Relaxed structures: CuC2N2S2

The amount of B in CuC2N2S2 was varied, by putting it in place of one C atom in cells of 28 and 14 atoms. In each cell the atoms and the lattice relaxed.

CuC2N2S2 (P-1), relaxed in r2SCAN+D3(BJ) (VASP):
{"group": "P-1", "cell": {"a": 3.799, "b": 5.501, "c": 5.971, "alpha": 95.18, "beta": 95.58, "gamma": 109.82}, "sites": [["C", "2i", 0.2635, 0.4896, 0.7858], ["Cu", "1a", 0, 0, 0], ["N", "2i", 0.1, 0.2797, 0.8289], ["S", "2i", 0.4684, 0.7767, 0.7171]]}

B substituting for C in CuC2N2S2 (P-1), 12.5% B, relaxed in PBE+D3(BJ) (VASP):
28
Lattice="5.5635 5.3618 -0.1192 -2.6289 4.2039 -5.9803 -1.5049 6.1215 5.6709" pbc="T T T"
C 1.296 7.068 -4.752
S 1.525 8.623 -4.357
S 1.132 11.351 -1.939
S 3.199 6.17 -1.83
S -0.502 5.988 -1.746
C 1.326 12.93 -1.586
B -0.398 7.687 -1.464
C 3.388 7.741 -1.467
N 1.496 14.076 -1.357
N -0.33 8.964 -1.34
N 3.564 8.883 -1.227
N 1.81 3.658 -1.114
Cu -0.334 10.453 -0.301
Cu -2.062 5.145 -0.183
Cu 1.588 5.308 -0.228
Cu 5.511 5.377 -0.122
N -0.41 12.052 0.667
N -2.111 6.757 0.765
N 1.643 6.888 0.811
N -0.096 1.606 0.994
C -1.901 7.901 0.973
C 1.863 8.025 1.044
C 0.133 2.747 1.21
S -1.685 9.467 1.35
S 2.119 9.583 1.433
S 0.394 4.298 1.597
S -0.143 7.073 3.984
C 0.067 8.64 4.341

B substituting for C in CuC2N2S2 (P-1), 25% B, relaxed in PBE+D3(BJ) (VASP) (doubtful):
14
Lattice="1.6477 5.2433 -0.0818 -3.2581 0.9808 5.8031 4.3689 1.0348 5.8552" pbc="T T T"
N -0.067 1.608 1.004
C 0.105 2.753 1.245
S 0.329 4.301 1.662
S -1.847 1.958 4.1
S 2.149 1.754 4.321
B 2.161 3.468 4.582
N 2.056 4.745 4.687
Cu 2.163 6.222 5.725
Cu 4.242 1.11 5.767
N 0.484 2.595 6.744
C 0.64 3.732 7.016
S 0.821 5.294 7.434
C 2.671 4.561 10.334
N 2.848 5.701 10.585

B substituting for C in CuC2N2S2 (P-1), 25% B, relaxed in r2SCAN+D3(BJ) (VASP):
14
Lattice="1.6367 5.2176 -0.0536 -3.2476 1.0107 5.7961 4.3773 1.0496 5.8635" pbc="T T T"
N -0.082 1.599 1.008
C 0.091 2.736 1.255
S 0.313 4.278 1.674
S -1.837 1.981 4.122
S 2.142 1.778 4.329
B 2.162 3.485 4.599
N 2.058 4.755 4.707
Cu 2.167 6.221 5.746
Cu 4.264 1.116 5.792
N 0.491 2.61 6.745
C 0.646 3.74 7.018
S 0.83 5.297 7.435
C 2.691 4.592 10.366
N 2.864 5.727 10.617
